Relaxed structures: Al5PAs4

Films of Al5PAs4 with (11-20) faces were cut to different thicknesses. Each has the bulk's composition, and bare surfaces. Indices refer to the conventional cell of the ordered crystal (R3m). On the cubic axes of the simpler crystal in which P and As aren't told apart, (11-20) is of the type {110}. The in-plane lattice was held at the bulk's, and all atoms relaxed.

The (11-20) surface of Al5PAs4 (R3m), 4.0 Å film, relaxed in PBEsol (VASP):
20
Lattice="16.4399 0 0 -0.9668 6.8373 0 0 0 14.9948" pbc="T T F"
As 15.31 1.225 6.237
As 8.535 2.513 6.243
As 1.779 3.985 6.244
As 11.443 5.283 6.235
P 4.671 6.659 6.425
Al 13.217 0.506 7.261
Al 6.431 1.844 7.269
Al -0.319 3.281 7.268
Al 9.345 4.575 7.256
Al 2.601 6.025 7.287
Al 9.829 1.157 7.739
Al 3.084 2.606 7.708
Al 12.734 3.925 7.734
Al 5.948 5.263 7.725
Al -0.802 6.699 7.727
P 5.154 3.24 8.57
As 2.262 0.566 8.751
As 11.926 1.865 8.76
As 14.826 4.644 8.758
As 8.052 5.931 8.752

The (11-20) surface of Al5PAs4 (R3m), 6.0 Å film, relaxed in PBEsol (VASP):
30
Lattice="16.4399 0 0 -0.9668 6.8373 0 0 0 16.9896" pbc="T T F"
As 15.497 1.014 6.249
As 11.617 5.097 6.249
As 8.663 2.353 6.252
As 2.007 3.753 6.256
P 4.83 6.516 6.399
Al 13.202 0.522 6.885
Al 6.383 1.874 6.945
Al -0.293 3.267 6.887
Al 9.319 4.607 6.884
Al 2.619 6.01 6.905
Al 16.259 0.22 8.495
As 2.289 0.52 8.495
Al 9.442 1.559 8.495
As 11.918 1.864 8.495
Al 2.797 2.953 8.495
P 5.186 3.228 8.495
Al 12.383 4.306 8.495
As 14.859 4.608 8.495
Al 5.58 5.623 8.495
As 8.046 5.948 8.495
Al 6.383 1.874 10.044
Al 13.202 0.522 10.105
Al -0.293 3.267 10.102
Al 9.319 4.607 10.106
Al 2.619 6.01 10.084
P 4.83 6.516 10.591
As 15.497 1.014 10.74
As 8.663 2.353 10.738
As 2.007 3.753 10.734
As 11.617 5.097 10.74

The (11-20) surface of Al5PAs4 (R3m), 8.0 Å film, relaxed in PBEsol (VASP):
40
Lattice="16.4399 0 0 -0.9668 6.8373 0 0 0 18.9845" pbc="T T F"
As 15.51 1.012 6.217
As 8.658 2.354 6.224
As 2.002 3.762 6.221
As 11.599 5.101 6.215
P 4.834 6.517 6.432
Al 13.265 0.462 6.991
Al -0.242 3.212 6.998
Al 9.358 4.55 7.002
Al 2.657 5.958 7.032
Al 6.443 1.831 7.09
Al 9.538 1.473 8.345
Al 12.451 4.223 8.347
Al 16.339 0.138 8.361
Al 2.858 2.88 8.354
Al 5.641 5.557 8.425
As 11.981 1.807 8.55
As 14.895 4.559 8.544
As 2.34 0.476 8.569
P 5.218 3.186 8.561
As 8.087 5.899 8.568
As 15.379 1.14 10.441
As 8.571 2.48 10.417
As 1.857 3.895 10.415
As 11.497 5.226 10.435
P 4.735 6.605 10.423
Al 12.934 0.804 10.637
Al 6.124 2.138 10.56
Al 15.856 3.556 10.623
Al 9.055 4.892 10.639
Al 2.375 6.298 10.631
Al 5.96 5.25 11.895
Al 9.842 1.131 11.982
Al 3.141 2.539 11.953
Al 12.782 3.881 11.993
Al -0.726 6.631 11.986
P 5.317 3.098 12.553
As 2.486 0.344 12.764
As 12.082 1.682 12.77
As 15.027 4.43 12.767
As 8.175 5.773 12.76
